Computed properties of MnFe4Pd5 (P2/m)

This crystal was built from MnFe4Ni5 (P2/m; itself made from NiFe by substitution) by replacing Ni by Pd.

The geometry is from PBEsol (420 eV cutoff) under symmetry constraints. Single-point runs followed with r2SCAN+rVV10. Values from the machine-learned potential MACE-MPA-0 follow a separate relaxation.

Computing times, on virtual CPUs of a shared Intel Xeon (Granite Rapids) server
Method | k-points | One run
PBEsol | 5×12×4 | 87 s on 6 CPUs
r2SCAN+rVV10 | 5×12×4 | 2.5 min on 4 CPUs
MACE-MPA-0 | n/a | under 1 s on 1 CPU
One run is the wall time to compute the 10-atom cell from scratch, at fixed geometry with those k-points, plus any analysis of its bands, orbitals and charges, which differs between methods.

The density of states is a broadened average over interpolated bands, and can be 20% or more from the value at the Fermi level itself. The formation energy's elemental references include antiferromagnetic fcc Mn. Bulk MnFe4Pd5 was computed with parallel spins. At its relaxed geometry under PBEsol, the lower of two antiparallel starts ends about 25 meV per magnetic atom higher, and no other order was tried.

The crystal is monoclinic (P2/m). Its primitive cell in extended XYZ format, in Å:
10
Lattice="6.5205 0 0.0758 0 2.7036 0 -2.0396 0 7.578" pbc="T T T"
Mn -1.02 0 3.789
Fe 3.367 0 6.854
Fe 1.225 0 5.37
Fe 3.256 0 2.284
Fe 1.114 0 0.8
Pd 3.26 1.352 0.038
Pd -0.978 1.352 6.096
Pd 3.34 1.352 4.583
Pd 1.141 1.352 3.071
Pd 5.459 1.352 1.557

At 0 K, MACE-MPA-0 finds no imaginary vibration in a supercell of 80 atoms.

Property | PBEsol | MACE-MPA-0 | r2SCAN+rVV10
Formation energy (eV/atom) | −0.024 | −0.073 | n/a
Spin moment per atom (μB) | 1.71 | n/a | 1.81
Volume per atom (Å³) | 13.40 | 14.23 | n/a
Bulk modulus (GPa) | n/a | 160 | n/a
Density of states at E_F (states/eV per atom) | 0.69 | n/a | 0.58

It has no band gap in PBEsol.